Relaxed structures: YHfP2

In YHfP2, a fraction x of the Hf atoms was replaced by Zr. Every composition used one cell of 12 atoms with 3 of these sites, and the atoms and the lattice relaxed.

YHfP2 (C2/m), relaxed in r2SCAN (our DFT code):
{"group": "C2/m", "cell": {"a": 6.628, "b": 3.826, "c": 6.698, "beta": 109.25}, "sites": [["Hf", "2d", 0, 0.5, 0.5], ["P", "4i", 0.2436, 0, 0.731], ["Y", "2a", 0, 0, 0]]}

YHfP2 (C2/m), relaxed in PBEsol (our DFT code):
{"group": "C2/m", "cell": {"a": 6.558, "b": 3.784, "c": 6.626, "beta": 109.26}, "sites": [["Hf", "2d", 0, 0.5, 0.5], ["P", "4i", 0.2439, 0, 0.732], ["Y", "2a", 0, 0, 0]]}

YHfP2 (C2/m), relaxed in BEEF-vdW (VASP):
{"group": "C2/m", "cell": {"a": 6.626, "b": 3.824, "c": 6.693, "beta": 109.26}, "sites": [["Hf", "2d", 0, 0.5, 0.5], ["P", "4i", 0.2439, 0, 0.7318], ["Y", "2a", 0, 0, 0]]}

YHfP2 (C2/m), relaxed in r2SCAN+SOC (our DFT code):
{"group": "C2/m", "cell": {"a": 6.625, "b": 3.825, "c": 6.697, "beta": 109.24}, "sites": [["Hf", "2d", 0, 0.5, 0.5], ["P", "4i", 0.2436, 0, 0.7309], ["Y", "2a", 0, 0, 0]]}

YHfP2 (C2/m), relaxed in HSE06 (our DFT code):
{"group": "C2/m", "cell": {"a": 6.611, "b": 3.817, "c": 6.683, "beta": 109.23}, "sites": [["Hf", "2d", 0, 0.5, 0.5], ["P", "4i", 0.244, 0, 0.7321], ["Y", "2a", 0, 0, 0]]}

Y3Hf2ZrP6 (C2/m), relaxed in PBEsol (our DFT code):
{"group": "C2/m", "cell": {"a": 6.57, "b": 11.374, "c": 6.636, "beta": 109.28}, "sites": [["Hf", "4h", 0, 0.1671, 0.5], ["P", "4i", 0.2417, 0, 0.7325], ["P", "8j", 0.2456, 0.3322, 0.7334], ["Y", "2a", 0, 0, 0], ["Y", "4g", 0, 0.3341, 0], ["Zr", "2d", 0, 0.5, 0.5]]}

Y3Hf2ZrP6 (C2/m), relaxed in BEEF-vdW (VASP):
{"group": "C2/m", "cell": {"a": 6.64, "b": 11.498, "c": 6.704, "beta": 109.28}, "sites": [["Hf", "4h", 0, 0.1672, 0.5], ["P", "4i", 0.2413, 0, 0.7324], ["P", "8j", 0.2457, 0.3321, 0.7333], ["Y", "2a", 0, 0, 0], ["Y", "4g", 0, 0.3341, 0], ["Zr", "2d", 0, 0.5, 0.5]]}

Y3Hf2ZrP6 (C2/m), relaxed in r2SCAN+SOC (our DFT code):
{"group": "C2/m", "cell": {"a": 6.642, "b": 11.503, "c": 6.71, "beta": 109.26}, "sites": [["Hf", "4h", 0, 0.1672, 0.5], ["P", "4i", 0.2409, 0, 0.7316], ["P", "8j", 0.2455, 0.332, 0.7325], ["Y", "2a", 0, 0, 0], ["Y", "4g", 0, 0.3342, 0], ["Zr", "2d", 0, 0.5, 0.5]]}

Y3Hf2ZrP6 (C2/m), relaxed in HSE06 (our DFT code):
{"group": "C2/m", "cell": {"a": 6.621, "b": 11.468, "c": 6.692, "beta": 109.25}, "sites": [["Hf", "4h", 0, 0.1672, 0.5], ["P", "4i", 0.242, 0, 0.7325], ["P", "8j", 0.2454, 0.3324, 0.7332], ["Y", "2a", 0, 0, 0], ["Y", "4g", 0, 0.3339, 0], ["Zr", "2d", 0, 0.5, 0.5]]}

Y3HfZr2P6 (C2/m), relaxed in PBEsol (our DFT code):
{"group": "C2/m", "cell": {"a": 6.581, "b": 11.394, "c": 6.648, "beta": 109.28}, "sites": [["Hf", "2d", 0, 0.5, 0.5], ["P", "4i", 0.2472, 0, 0.7347], ["P", "8j", 0.2433, 0.3344, 0.7339], ["Y", "2a", 0, 0, 0], ["Y", "4g", 0, 0.3326, 0], ["Zr", "4h", 0, 0.1662, 0.5]]}

Y3HfZr2P6 (C2/m), relaxed in BEEF-vdW (VASP):
{"group": "C2/m", "cell": {"a": 6.653, "b": 11.521, "c": 6.717, "beta": 109.29}, "sites": [["Hf", "2d", 0, 0.5, 0.5], ["P", "4i", 0.2476, 0, 0.7347], ["P", "8j", 0.2432, 0.3346, 0.7339], ["Y", "2a", 0, 0, 0], ["Y", "4g", 0, 0.3326, 0], ["Zr", "4h", 0, 0.1661, 0.5]]}

YZrP2 (started in C2/m), relaxed in r2SCAN (our DFT code):
{"group": "R-3m", "cell": {"a": 3.852, "c": 19.081}, "sites": [["P", "6c", 0, 0, 0.2449], ["Y", "3a", 0, 0, 0], ["Zr", "3b", 0, 0, 0.5]]}

YZrP2 (C2/m), relaxed in PBEsol (our DFT code):
{"group": "C2/m", "cell": {"a": 6.592, "b": 3.804, "c": 6.66, "beta": 109.28}, "sites": [["P", "4i", 0.245, 0, 0.7352], ["Y", "2a", 0, 0, 0], ["Zr", "2d", 0, 0.5, 0.5]]}

YZrP2 (C2/m), relaxed in BEEF-vdW (VASP):
{"group": "C2/m", "cell": {"a": 6.665, "b": 3.847, "c": 6.731, "beta": 109.29}, "sites": [["P", "4i", 0.2451, 0, 0.7354], ["Y", "2a", 0, 0, 0], ["Zr", "2d", 0, 0.5, 0.5]]}

YZrP2 (started in C2/m), relaxed in r2SCAN+SOC (our DFT code):
{"group": "R-3m", "cell": {"a": 3.852, "c": 19.086}, "sites": [["P", "6c", 0, 0, 0.2449], ["Y", "3a", 0, 0, 0], ["Zr", "3b", 0, 0, 0.5]]}

YZrP2 (C2/m), relaxed in HSE06 (our DFT code):
{"group": "C2/m", "cell": {"a": 6.637, "b": 3.832, "c": 6.712, "beta": 109.25}, "sites": [["P", "4i", 0.2448, 0, 0.7347], ["Y", "2a", 0, 0, 0], ["Zr", "2d", 0, 0.5, 0.5]]}
